Relaxed structures from a DFT study of interstitial W in ZrSiO4 (I41/amd)

They can include metastable forms and reference structures, such as a clean host or a free molecule. Learned potentials proposed many of the starting structures, and made any amorphous part.

A periodic cell (O64Si16WZr16, charge +1, atomic moments summing to 0.9 μB), relaxed in r2SCAN:
97
Lattice="6.6226 -6.6226 5.988 6.6226 6.6226 5.988 -6.6226 -6.6226 5.988" pbc="T T T"
W 1.648 0.12 1.493
O -1.266 -1.77 2.687
O 1.187 -1.601 2.687
Zr 3.352 1.637 3.719
Si -0.059 -1.664 3.755
O 3.318 -2.896 4.194
O 3.352 -0.449 4.158
O 0.046 -2.88 4.811
O -0.062 -0.416 4.793
Zr 0.047 -4.98 5.197
Si 3.312 -1.661 5.246
O -2.034 -4.818 5.518
O 4.494 -4.962 5.638
O 2.067 1.614 5.593
O 4.514 1.646 5.647
O 2.084 -4.987 5.664
O -4.514 -5.045 5.898
O 4.527 -1.654 6.319
O 2.082 -1.644 6.303
Si 3.297 -4.976 6.74
Si -3.081 -4.87 6.704
Zr -0.007 -1.667 6.737
Zr 6.616 -1.65 6.727
Si 3.274 1.636 6.691
Zr 6.516 4.898 6.676
O -0.01 -6.187 7.14
O 6.481 -3.739 7.132
O 6.629 0.411 7.144
O 6.662 2.837 7.128
O -0.008 -3.753 7.156
O 6.155 -6.191 7.297
O -2.86 -6.191 7.664
O 3.306 -6.187 7.821
O 3.304 -3.754 7.806
O -3.183 -3.739 7.831
O 3.285 0.426 7.779
O 3.255 2.853 7.771
Zr 3.293 -8.284 8.22
Si 0 -4.976 8.222
Zr 3.302 -1.67 8.223
Si 6.642 1.633 8.205
Zr -3.221 -8.348 8.283
Si 6.377 -4.87 8.259
O -1.23 -1.654 8.643
O 7.825 -1.688 8.641
O -1.161 -8.321 8.662
O 1.245 -8.271 8.658
O 5.386 -1.686 8.673
O 1.214 -1.644 8.659
O 7.81 -5.045 9.065
O 5.405 1.646 9.239
O -1.198 -4.964 9.324
O 1.213 -4.987 9.297
O 7.843 1.627 9.3
O 5.331 -4.818 9.444
Zr 3.347 1.653 9.646
Si 0.041 -8.305 9.74
Si -0.016 -1.66 9.717
Si 6.618 -1.68 9.731
Zr 9.932 1.638 9.734
Zr 3.251 -4.98 9.766
O 3.249 -2.878 10.149
O 9.876 -2.902 10.143
O 9.909 -0.458 10.148
O 3.239 -9.531 10.151
O 3.315 -7.075 10.158
O 3.359 -0.416 10.168
O 0.041 -9.526 10.806
O 0.009 -7.08 10.802
O -0.023 -2.897 10.767
O 6.68 -2.908 10.799
O 6.604 -0.452 10.792
O -0.056 -0.448 10.804
Zr -0.055 -11.608 11.243
Si 3.3 -8.303 11.219
Zr -0.012 -4.984 11.213
Si 3.355 -1.664 11.207
Si 9.877 -1.683 11.211
Zr 6.568 -4.971 11.307
O 2.076 -4.995 11.651
O 4.513 -4.976 11.71
O 2.093 -8.311 12.309
O 4.533 -8.309 12.276
O 4.563 -1.769 12.274
O 11.078 -1.7 12.29
O 2.107 -1.601 12.274
O 8.673 -1.649 12.293
Si 3.277 -4.99 12.746
Zr 6.625 -1.662 12.732
O 6.634 -6.197 13.17
O 6.664 -3.768 13.179
O 3.289 -6.212 13.806
O 3.256 -3.785 13.822
Zr 3.305 -8.27 14.221
Si 6.644 -4.987 14.258
O 5.404 -4.977 15.304
O 7.851 -5.009 15.356

A periodic cell (O64Si16WZr16, charge +3, atomic moments summing to 0.9 μB), relaxed in r2SCAN:
97
Lattice="6.6226 -6.6226 5.988 6.6226 6.6226 5.988 -6.6226 -6.6226 5.988" pbc="T T T"
W 1.648 0.093 1.492
O -1.242 -1.759 2.663
O 1.228 -1.563 2.683
Si -0.051 -1.656 3.751
Zr 3.431 1.69 3.787
O 3.332 -0.442 4.135
O 3.342 -2.892 4.196
O 0.052 -2.877 4.796
O -0.045 -0.406 4.786
Zr 0.034 -4.979 5.202
Si 3.31 -1.645 5.248
O -2.078 -4.846 5.524
O 4.48 -4.975 5.636
O 2.076 1.629 5.568
O 2.07 -4.984 5.669
O 4.527 1.667 5.657
O -4.575 -5.191 6.041
O 2.081 -1.645 6.303
O 4.531 -1.633 6.312
Zr 6.434 4.829 6.649
Si 3.281 -4.974 6.744
Si -3.068 -4.878 6.742
Zr -0.008 -1.668 6.74
Zr 6.618 -1.634 6.74
Si 3.267 1.646 6.687
O -0.036 -6.186 7.142
O 6.482 -3.744 7.114
O 6.636 0.421 7.141
O 6.67 2.841 7.132
O 6.23 -6.208 7.229
O -0.021 -3.754 7.152
O -2.934 -6.207 7.732
O 3.332 -6.186 7.82
O 3.317 -3.755 7.811
O -3.185 -3.744 7.849
O 3.275 0.435 7.771
O 3.252 2.862 7.765
Zr 3.284 -8.276 8.236
Si 0.016 -4.973 8.218
Si 6.364 -4.879 8.219
Zr 3.302 -1.671 8.221
Si 6.643 1.63 8.209
Zr -3.138 -8.417 8.311
O 7.824 -1.693 8.642
O -1.144 -8.326 8.67
O 1.249 -8.254 8.652
O 5.384 -1.687 8.67
O -1.234 -1.633 8.651
O 1.214 -1.645 8.659
O 7.871 -5.192 8.921
O 5.406 1.651 9.24
O -1.185 -4.975 9.326
O 1.227 -4.985 9.293
O 7.837 1.634 9.305
O 5.375 -4.846 9.438
Zr 3.364 1.654 9.609
Si 0.065 -8.288 9.745
Si 6.614 -1.685 9.731
Si -0.014 -1.645 9.716
Zr 9.9 1.625 9.736
Zr 3.263 -4.979 9.761
O 9.868 -2.89 10.145
O 9.903 -0.448 10.145
O 3.236 -9.545 10.159
O 3.326 -7.078 10.156
O 3.244 -2.875 10.165
O 3.342 -0.405 10.176
O 0.05 -9.514 10.803
O 0.015 -7.07 10.805
O -0.046 -2.892 10.766
O 6.683 -2.923 10.791
O 6.592 -0.456 10.795
O -0.035 -0.441 10.827
Zr -0.134 -11.556 11.175
Si 3.304 -8.307 11.22
Zr 0.02 -4.996 11.211
Si 3.346 -1.656 11.211
Si 9.853 -1.665 11.206
Zr 6.551 -4.97 11.344
O 2.081 -4.988 11.647
O 4.512 -4.971 11.711
O 2.094 -8.317 12.308
O 4.535 -8.31 12.28
O 4.538 -1.758 12.298
O 11.062 -1.704 12.281
O 2.066 -1.563 12.278
O 8.669 -1.632 12.299
Si 3.276 -4.992 12.743
Zr 6.633 -1.653 12.715
O 6.644 -6.188 13.179
O 6.667 -3.76 13.185
O 3.282 -6.203 13.809
O 3.248 -3.781 13.819
Zr 3.303 -8.254 14.208
Si 6.65 -4.977 14.262
O 5.392 -4.956 15.294
O 7.842 -4.994 15.381

A periodic cell (O64Si16WZr16, charge +3, atomic moments summing to 2.8 μB), relaxed in r2SCAN:
97
Lattice="6.6226 -6.6226 5.988 6.6226 6.6226 5.988 -6.6226 -6.6226 5.988" pbc="T T T"
W 1.648 0.084 1.492
O -1.243 -1.763 2.655
O 1.204 -1.574 2.66
Si -0.052 -1.655 3.75
Zr 3.409 1.688 3.782
O 3.326 -0.456 4.114
O 3.336 -2.9 4.19
O 0.048 -2.877 4.794
O -0.05 -0.407 4.781
Zr 0.033 -4.975 5.206
Si 3.306 -1.645 5.241
O -2.072 -4.835 5.529
O 4.49 -4.989 5.638
O 2.08 1.624 5.58
O 2.077 -4.99 5.67
O 4.527 1.661 5.659
O -4.579 -5.084 5.993
O 2.079 -1.645 6.297
O 4.527 -1.631 6.304
Si 3.29 -4.977 6.745
Si -3.105 -4.83 6.716
Zr -0.006 -1.666 6.742
Zr 6.615 -1.64 6.734
Si 3.273 1.643 6.697
Zr 6.416 4.778 6.651
O -0.04 -6.189 7.139
O 6.457 -3.726 7.106
O 6.632 0.41 7.141
O 6.666 2.822 7.133
O -0.016 -3.754 7.153
O 6.287 -6.179 7.251
O -2.992 -6.179 7.711
O 3.335 -6.19 7.822
O 3.313 -3.755 7.809
O 3.278 0.433 7.78
O 3.259 2.863 7.771
O -3.161 -3.726 7.857
Zr 3.278 -8.278 8.243
Si 0.006 -4.976 8.217
Si 6.401 -4.83 8.246
Zr 3.301 -1.669 8.22
Si 6.639 1.611 8.217
Zr -3.121 -8.468 8.309
O 1.243 -8.255 8.648
O 7.825 -1.691 8.643
O -1.152 -8.325 8.668
O 5.383 -1.684 8.669
O -1.23 -1.631 8.659
O 1.216 -1.644 8.665
O 7.875 -5.083 8.969
O 5.403 1.645 9.245
O -1.194 -4.989 9.323
O 1.219 -4.99 9.292
O 7.84 1.626 9.303
O 5.369 -4.835 9.433
Zr 3.351 1.652 9.628
Si 0.063 -8.293 9.742
Si 6.614 -1.679 9.728
Si -0.01 -1.645 9.723
Zr 9.906 1.605 9.744
Zr 3.264 -4.975 9.756
O 9.904 -0.455 10.15
O 3.238 -9.535 10.157
O 3.325 -7.076 10.155
O 3.247 -2.876 10.167
O 9.872 -2.894 10.155
O 3.346 -0.406 10.181
O 0.045 -9.518 10.794
O 0.013 -7.076 10.801
O -0.041 -2.901 10.772
O 6.681 -2.913 10.794
O -0.029 -0.456 10.848
O 6.593 -0.454 10.795
Zr -0.112 -11.558 11.18
Si 3.304 -8.301 11.223
Zr 0.013 -5.016 11.203
Si 3.347 -1.655 11.212
Si 9.855 -1.67 11.209
Zr 6.564 -4.972 11.325
O 2.078 -4.996 11.648
O 4.515 -4.977 11.705
O 2.093 -8.314 12.308
O 4.536 -8.308 12.281
O 4.539 -1.762 12.306
O 11.07 -1.703 12.283
O 2.091 -1.574 12.301
O 8.675 -1.633 12.303
Si 3.28 -5.012 12.734
Zr 6.639 -1.655 12.708
O 6.641 -6.19 13.169
O 6.66 -3.758 13.179
O 3.286 -6.213 13.809
O 3.253 -3.8 13.818
Zr 3.306 -8.26 14.214
Si 6.645 -4.98 14.252
O 5.392 -4.962 15.292
O 7.838 -4.998 15.368

A periodic cell (O64Si16WZr16, charge +5, atomic moments summing to 0.9 μB), relaxed in r2SCAN:
97
Lattice="6.6226 -6.6226 5.988 6.6226 6.6226 5.988 -6.6226 -6.6226 5.988" pbc="T T T"
O 1.254 -1.855 2.596
O -1.195 -1.879 2.671
Si 0.118 -1.874 3.706
Zr 3.369 1.549 3.846
O 3.28 -2.913 4.177
O 3.279 -0.491 4.159
O -0.125 -0.325 4.306
O 0.081 -2.869 4.924
Si 3.273 -1.701 5.238
Zr 0.014 -5.01 5.259
O -4.566 -5.156 5.632
O 2.109 -5.047 5.702
O -2.1 -4.883 5.709
O 4.573 -4.885 5.676
O 2.081 1.583 5.674
O 4.524 1.569 5.689
O 4.499 -1.71 6.296
O 2.053 -1.611 6.298
Zr 6.548 -1.627 6.587
Zr 6.689 4.757 6.634
Si -3.353 -5.068 6.688
Si 3.343 -4.902 6.728
Si 3.29 1.573 6.748
Zr 0.041 -1.74 6.83
O 6.82 -3.725 7.044
O -0.04 -6.218 7.131
O 6.585 2.764 7.129
O 6.429 -6.352 7.245
O 0.03 -3.784 7.209
O 6.666 0.351 7.201
O 3.575 -6.187 7.784
O 3.206 -3.747 7.845
O 3.326 0.389 7.829
O 3.283 2.799 7.808
O -3.29 -6.164 7.859
Zr 3.208 -8.455 8.154
Zr -3.277 -8.306 8.226
Si -0.027 -5.029 8.233
Si 7.898 -3.7 8.205
Zr 3.32 -1.647 8.235
Si 6.622 1.586 8.259
O -1.217 -8.315 8.619
O 1.224 -8.223 8.63
O 5.424 -1.675 8.599
W 5.388 -6.434 8.671
O 7.84 -2.08 8.696
O -1.187 -1.698 8.665
O 1.236 -1.646 8.672
O 1.185 -5.111 9.315
O -1.248 -4.96 9.299
O 5.407 1.656 9.333
O 7.843 1.661 9.325
O 5.241 -4.758 9.419
O 7.878 -4.772 9.369
Si -0.01 -8.305 9.68
Si 0.031 -1.678 9.747
Si 6.54 -1.69 9.743
Zr 3.307 1.637 9.731
Zr 9.934 1.658 9.755
Zr 3.143 -4.796 9.858
O 3.243 -9.478 10.142
O 3.611 -7.031 10.059
O 9.998 -2.923 10.086
O 9.942 -0.478 10.134
O 3.394 -0.411 10.142
O 3.277 -2.812 10.182
O 0.014 -9.524 10.732
O 6.694 -0.445 10.733
O -0.074 -7.089 10.763
O 0.064 -2.949 10.765
O 6.52 -2.867 10.846
O -0.017 -0.494 10.841
Zr -0.001 -11.61 11.155
Si 3.367 -8.244 11.197
Zr -0.032 -5.037 11.234
Si 9.961 -1.722 11.19
Si 3.333 -1.586 11.24
Zr 6.606 -4.885 11.261
O 2.058 -4.958 11.694
O 4.503 -4.96 11.695
O 4.576 -8.302 12.3
O 2.125 -8.129 12.252
O 11.159 -1.755 12.296
O 8.721 -1.732 12.259
O 2.107 -1.603 12.293
O 4.543 -1.618 12.304
Zr 6.61 -1.666 12.714
Si 3.298 -4.951 12.761
O 6.598 -6.23 13.056
O 6.644 -3.777 13.15
O 2.879 -10.364 13.676
O 3.279 -6.175 13.829
O 3.314 -3.744 13.822
Zr 3.441 -8.158 14.201
Si 6.616 -5.036 14.185
O 5.402 -5.048 15.269
O 7.834 -5.039 15.263

A periodic cell (O64Si16WZr16, charge +6), relaxed in r2SCAN:
97
Lattice="6.6226 -6.6226 5.988 6.6226 6.6226 5.988 -6.6226 -6.6226 5.988" pbc="T T T"
O -1.301 -1.702 2.547
O 1.314 -1.789 2.726
Zr 3.397 1.573 3.834
O 3.413 -2.922 4.141
O 3.523 -0.473 4.104
Si 0.719 -1.732 4.194
O -0.103 -0.267 4.339
O -0.191 -2.848 4.875
Si 3.349 -1.68 5.146
Zr 0.004 -4.98 5.254
O -4.561 -5.144 5.635
O 1.74 -1.543 5.569
O 2.134 -5.029 5.729
O -2.1 -4.883 5.711
O 4.602 -4.903 5.686
O 2.102 1.535 5.657
O 4.54 1.562 5.706
O 4.327 -1.723 6.403
Zr 6.531 -1.608 6.589
Si -3.35 -5.058 6.691
Si 3.384 -4.917 6.745
Zr 6.679 4.762 6.674
Si 3.296 1.518 6.752
Zr -0.117 -1.757 6.863
O -0.042 -6.202 7.132
O 6.804 -3.701 7.052
O 0.069 -3.772 7.207
O 6.682 0.365 7.214
O 6.592 2.786 7.155
O 6.537 -6.321 7.3
O 3.713 -6.225 7.796
O 3.255 0.315 7.818
O 3.294 2.748 7.814
O -3.28 -6.15 7.86
O 3.212 -3.773 7.88
Zr 3.206 -8.512 8.142
Zr -3.215 -8.305 8.199
Si -0.005 -5.021 8.238
Si 7.894 -3.696 8.203
Si 6.625 1.605 8.279
Zr 3.378 -1.677 8.376
O -1.168 -8.332 8.582
O 1.244 -1.661 8.597
O 5.449 -1.654 8.624
O 1.247 -8.189 8.656
W 5.479 -6.487 8.701
O 7.846 -2.073 8.7
O -1.196 -1.701 8.708
O 1.203 -5.139 9.32
O -1.225 -4.899 9.299
O 5.39 1.587 9.327
O 5.259 -4.817 9.394
O 7.885 -4.765 9.371
O 7.84 1.711 9.355
Si -0.002 -8.289 9.685
Si 0.074 -1.675 9.749
Zr 3.311 1.631 9.747
Si 6.575 -1.671 9.764
Zr 9.949 1.648 9.758
Zr 3.15 -4.856 9.883
O 3.231 -9.492 10.147
O 3.587 -7.031 10.094
O 9.977 -2.922 10.075
O 9.92 -0.476 10.143
O 3.291 -2.843 10.23
O 3.376 -0.437 10.177
O -0.02 -9.502 10.747
O -0.132 -7.08 10.777
O 0.13 -2.939 10.773
O 0.037 -0.489 10.847
O 6.733 -0.431 10.751
O 6.525 -2.859 10.85
Zr 0.015 -11.601 11.15
Si 3.322 -8.252 11.199
Zr -0.025 -5.015 11.246
Si 9.966 -1.731 11.183
Zr 6.63 -4.861 11.294
Si 3.326 -1.609 11.284
O 2.066 -4.976 11.702
O 4.52 -4.973 11.705
O 2.068 -8.136 12.246
O 11.187 -1.787 12.238
O 8.738 -1.746 12.27
O 2.115 -1.62 12.348
O 4.564 -1.617 12.307
O 4.498 -8.299 12.356
Zr 6.636 -1.646 12.722
Si 3.308 -4.957 12.768
O 6.608 -6.246 13.069
O 6.681 -3.783 13.158
O 2.875 -10.352 13.674
O 3.268 -6.176 13.843
O 3.32 -3.748 13.819
Zr 3.398 -8.154 14.234
Si 6.63 -5.044 14.194
O 5.411 -5.06 15.269
O 7.843 -5.03 15.275

A periodic cell (O64Si16WZr16, charge -3, atomic moments summing to 0.8 μB), relaxed in r2SCAN:
97
Lattice="6.6226 -6.6226 5.988 6.6226 6.6226 5.988 -6.6226 -6.6226 5.988" pbc="T T T"
O -1.193 -1.637 2.674
O 1.24 -1.624 2.66
Zr 3.433 1.624 3.635
Si 0.031 -1.658 3.737
O 3.343 -0.462 4.134
O 3.783 3.672 4.067
O 3.289 -2.896 4.184
O 0.042 -2.892 4.79
O -0.017 -0.467 4.832
Zr 0.014 -4.983 5.226
Si 3.31 -1.655 5.224
O -4.521 -4.986 5.637
O -2.078 -4.932 5.61
O 4.535 1.656 5.647
O 2.123 -4.94 5.696
O 4.561 -4.903 5.682
O 2.068 1.613 5.694
O 2.095 -1.609 6.301
O 4.531 -1.626 6.291
Si -3.286 -4.978 6.683
Zr -0.008 -1.655 6.742
Zr 6.641 -1.583 6.698
Si 3.324 1.711 6.721
Zr 6.566 4.994 6.717
Si 3.356 -4.915 6.764
O -0.02 -6.177 7.114
O 6.609 -6.158 7.143
O 6.508 0.542 7.064
O 0.049 -3.739 7.157
O 6.676 -3.718 7.18
O 6.648 2.935 7.156
O -3.251 -6.204 7.737
O -3.284 -3.764 7.731
O 3.306 -3.662 7.796
O 3.332 0.487 7.802
O 3.296 2.927 7.795
O 3.558 -6.029 7.932
Zr -3.266 -8.288 8.202
Si 0.079 -4.989 8.192
Si 6.642 -4.95 8.236
Zr 3.36 -1.608 8.231
Si 6.619 1.696 8.202
Zr 3.328 -8.162 8.261
O 7.766 -1.14 8.403
O -1.168 -1.61 8.608
O 5.434 -1.649 8.612
O 1.245 -8.36 8.688
O -1.241 -8.307 8.694
O 1.259 -1.627 8.673
O 7.892 -5.089 9.265
O -1.109 -5.004 9.283
O 1.302 -4.983 9.259
O 5.448 -4.944 9.33
O 5.4 1.717 9.263
O 7.84 1.651 9.277
Si 0 -8.301 9.707
Si 0.008 -1.634 9.712
Si 6.727 -1.591 9.668
Zr 9.944 1.627 9.74
Zr 3.326 1.696 9.699
Zr 3.362 -4.911 9.756
O 3.35 -0.407 10.148
O 3.35 -9.49 10.151
O 3.324 -7.038 10.182
O 3.308 -2.841 10.161
O 10.05 -0.385 10.206
W 8.299 -3.147 10.436
O 6.49 -0.364 10.747
O -0.008 -9.504 10.804
O 0.03 -7.054 10.763
O 0.023 -2.858 10.778
O 6.174 -2.901 10.836
O -0.02 -0.42 10.796
Zr 0.008 -11.565 11.236
Si 3.335 -8.284 11.239
Zr -0.008 -4.941 11.194
Si 3.333 -1.622 11.24
Zr 6.539 -5.005 11.294
Si 9.704 -1.565 11.353
O 2.052 -4.969 11.674
O 4.464 -4.993 11.67
O 2.09 -8.326 12.25
O 4.561 -8.293 12.282
O 11.094 -1.663 12.335
O 2.072 -1.624 12.269
O 4.518 -1.623 12.334
Zr 6.809 -1.709 12.552
O 8.82 -0.887 12.617
Si 3.266 -4.987 12.751
O 6.606 -6.202 13.192
O 6.619 -3.767 13.176
O 3.335 -6.188 13.82
O 3.283 -3.752 13.797
Si 6.625 -4.97 14.243
Zr 3.261 -8.323 14.357
O 7.851 -4.976 15.3
O 5.412 -4.945 15.316

A periodic cell (O168Si42WZr42, charge +4, atomic moments summing to 1.9 μB), relaxed in r2SCAN:
253
Lattice="-13.2452 0 5.988 -6.6226 -13.2452 0 3.3113 3.3113 14.9701" pbc="T T T"
O -4.532 -8.306 0.336
Si -3.307 -4.945 0.743
O -6.765 -10.334 1.112
O -6.949 -12.801 1.234
O -9.918 -12.81 1.817
O -3.303 -6.165 1.817
O -3.32 -3.729 1.821
Si -6.87 -11.454 2.225
Si -6.623 -4.945 2.258
Zr -3.397 -1.656 2.263
O -1.24 -1.719 2.638
O -7.841 -8.29 2.68
O -5.403 -8.306 2.659
O -5.436 -1.639 2.682
O -12.025 -11.602 3.307
O -7.841 -4.955 3.333
O -5.4 -4.961 3.326
O -7.859 -11.469 3.439
Si -6.615 -8.291 3.746
Zr -9.93 -4.979 3.749
Zr -9.981 -11.577 3.756
Zr -3.312 -4.951 3.751
Si -6.654 -1.659 3.751
O -9.953 -9.508 4.167
O -9.938 -7.064 4.171
O -3.323 -7.05 4.159
O -9.982 -2.857 4.205
O -3.316 -2.861 4.16
O -3.289 -0.426 4.161
O -13.231 -9.525 4.808
O -6.558 -9.542 4.792
O -13.249 -7.093 4.809
O -6.623 -7.078 4.822
O -6.613 -2.874 4.825
O -6.644 -0.436 4.822
O -0.032 -0.378 4.765
Zr -13.207 -11.594 5.219
Si -9.937 -8.287 5.239
Zr -13.243 -5.045 5.205
Zr -6.616 -4.977 5.242
Si -9.865 -1.632 5.235
Si -3.276 -1.647 5.236
Zr -6.693 -11.575 5.363
O -15.326 -11.475 5.541
O -11.161 -11.608 5.67
O -8.738 -11.598 5.7
O -11.162 -4.984 5.67
O -8.716 -4.971 5.67
O -4.526 -4.964 5.664
O -2.09 -4.956 5.654
O -17.831 -11.795 6.084
O -15.341 -8.297 6.301
O -11.155 -8.293 6.314
O -8.708 -8.308 6.299
O -4.545 -8.257 6.319
O -8.69 -1.723 6.345
O -2.048 -1.655 6.294
O -4.495 -1.641 6.303
O -11.148 -1.499 6.324
Zr -13.516 -1.849 6.628
Zr -13.244 -8.302 6.737
Si -9.937 -5.015 6.731
Si -3.305 -4.965 6.737
Zr -6.533 -1.673 6.723
Si -9.957 -11.607 6.765
Si -16.314 -11.458 6.755
Zr -6.623 -8.257 6.751
O -13.251 -6.213 7.149
O -13.267 -10.397 7.16
O -6.635 -10.377 7.178
O -6.629 -6.181 7.162
O -13.216 -3.781 7.16
O -6.606 -3.744 7.164
O -6.645 0.421 7.164
O 0.002 0.44 7.173
W -11.594 0.087 7.481
O -9.614 0.439 7.747
O -9.954 -10.385 7.818
O -9.929 -6.215 7.814
O -3.309 -6.185 7.811
O -9.96 -3.779 7.807
O -3.301 -3.742 7.805
O -3.314 0.417 7.819
O -16.418 -10.338 7.869
Si -13.21 -11.608 8.239
Zr -9.937 -8.31 8.231
Zr -3.318 -8.27 8.233
Zr -16.551 -8.211 8.234
Si -13.24 -5.015 8.237
Si -6.617 -4.965 8.24
Zr -3.252 -1.666 8.246
Zr -9.657 -1.848 8.345
Si -0.003 1.652 8.263
O -12.026 -1.5 8.646
O -14.472 -8.28 8.657
O -12.033 -8.297 8.65
O -7.845 -8.28 8.651
O -5.405 -8.27 8.665
O -7.717 -1.692 8.688
O -5.326 -1.651 8.654
O -1.182 -1.66 8.652
O -18.599 -11.796 8.883
O -14.424 -11.599 9.339
O -12.003 -11.603 9.307
O -14.462 -4.968 9.297
O -12.015 -4.984 9.297
O -5.401 -4.976 9.312
O -7.85 -4.944 9.3
O -1.224 1.647 9.318
O 1.216 1.66 9.32
Si -13.249 -8.287 9.727
Si -6.63 -8.278 9.729
Zr -3.305 -4.965 9.727
Si 0.033 -1.654 9.732
Si -13.309 -1.631 9.735
Zr -3.302 1.639 9.745
Zr -16.417 -11.523 9.816
Zr -9.929 -5.043 9.758
Si -6.491 -1.659 9.77
O -9.892 -0.447 10.106
O -16.583 -9.488 10.173
O -9.94 -9.517 10.151
O -9.944 -7.087 10.151
O -3.27 -7.058 10.172
O -9.877 -2.89 10.177
O -3.289 -2.88 10.159
O -3.281 -0.444 10.164
O -13.257 -9.506 10.799
O -6.633 -9.496 10.804
O -13.248 -7.06 10.792
O -6.642 -7.059 10.803
O -13.194 -2.857 10.765
O -6.559 -2.878 10.822
O -6.57 -0.429 10.811
O 0.024 -0.438 10.804
Si -16.574 -8.252 11.238
Si -9.956 -8.306 11.223
Si -3.279 -8.28 11.232
Zr -13.243 -4.979 11.222
Zr -6.613 -4.969 11.235
Si -3.289 -1.663 11.235
Si -9.909 -1.636 11.236
Zr -0.012 1.653 11.228
Zr -6.578 1.658 11.259
O -17.785 -11.603 11.573
O -11.147 -4.97 11.638
O -8.712 -4.99 11.647
O -2.081 -4.951 11.645
O -15.35 -11.575 11.663
O -4.524 -4.964 11.654
O -4.528 1.649 11.652
O -2.095 1.657 11.66
O 2.08 1.681 11.659
O -15.348 -8.269 12.293
O -11.174 -8.287 12.289
O -8.739 -8.285 12.296
O -4.531 -8.269 12.288
O -4.511 -1.657 12.309
O -2.076 -1.665 12.31
O -11.149 -1.629 12.27
O -8.694 -1.629 12.298
Si -16.601 -11.586 12.721
Zr -13.258 -8.275 12.71
Zr -6.684 -8.272 12.694
Si -9.932 -4.967 12.722
Si -3.299 -4.942 12.712
Zr -13.215 -1.673 12.737
Zr -6.6 -1.659 12.746
Zr 0.004 -1.665 12.721
Si -3.315 1.658 12.729
O -13.255 -10.371 13.149
O -6.669 -10.362 13.147
O -13.248 -6.183 13.134
O -13.234 -3.746 13.128
O -6.631 0.439 13.15
O -0.054 0.431 13.139
O -6.617 -6.193 13.151
O -6.629 -3.75 13.15
O -16.611 -10.364 13.782
O -9.962 -10.369 13.795
O -9.941 -6.183 13.794
O -3.291 -6.179 13.776
O -9.927 -3.737 13.78
O -3.3 -3.741 13.806
O -9.972 0.439 13.783
O -3.324 0.44 13.801
Zr -3.461 -8.211 14.134
Zr -9.959 -8.276 14.205
Si -13.241 -4.965 14.209
Si -6.624 -4.968 14.221
Zr -9.912 -1.654 14.226
Zr -3.303 -1.635 14.223
Si -6.649 1.657 14.222
Si -0.125 1.654 14.189
O -14.476 -8.283 14.625
O -12.034 -8.279 14.63
O -7.874 -8.282 14.641
O -5.454 -8.281 14.612
O -12.003 -1.658 14.635
O -1.213 -1.656 14.646
O -5.394 -1.651 14.657
O -7.832 -1.649 14.656
O -14.458 -4.959 15.285
O -12.025 -4.961 15.286
O -7.839 -4.972 15.298
O -5.4 -4.959 15.291
O 1.1 1.625 15.27
O -7.867 1.654 15.296
O -5.439 1.654 15.305
O -1.292 1.668 15.302
Si -13.256 -8.283 15.682
Si -6.668 -8.281 15.712
Zr -9.935 -4.965 15.706
Zr -3.323 -4.896 15.715
Si -6.615 -1.652 15.729
Zr -9.95 1.659 15.717
Zr -3.367 1.659 15.713
O -9.938 -9.505 16.13
O -9.922 -7.058 16.127
O -9.925 -2.876 16.136
O -16.528 -9.499 16.155
O -3.306 -2.856 16.157
O -9.926 -0.426 16.151
O -3.314 -0.42 16.154
O -13.256 -9.496 16.774
O -13.247 -7.068 16.769
O -6.608 -7.07 16.79
O -13.227 -2.875 16.79
O -6.611 -2.872 16.803
O -6.625 -0.434 16.811
Si -9.919 -8.28 17.181
Zr -6.629 -4.959 17.21
Zr -13.248 -4.947 17.194
Si -9.927 -1.659 17.209
Zr -6.647 1.639 17.205
O -11.166 -5.002 17.642
O -8.717 -4.979 17.633
O -8.712 1.682 17.669
O -4.57 1.654 17.662
O -11.136 -8.285 18.247
O -11.145 -1.68 18.288
O -8.714 -1.665 18.294
O -15.338 -8.296 18.366
Zr -13.182 -8.264 18.584
Si -9.937 -4.997 18.699
Si -9.948 1.674 18.707
O -13.242 -3.768 19.132
O -13.315 -6.235 19.159
O -6.588 2.932 19.184
O -9.981 0.42 19.764
O -9.97 2.862 19.837
Si -13.257 -4.983 20.204
O -12.012 -1.632 20.638
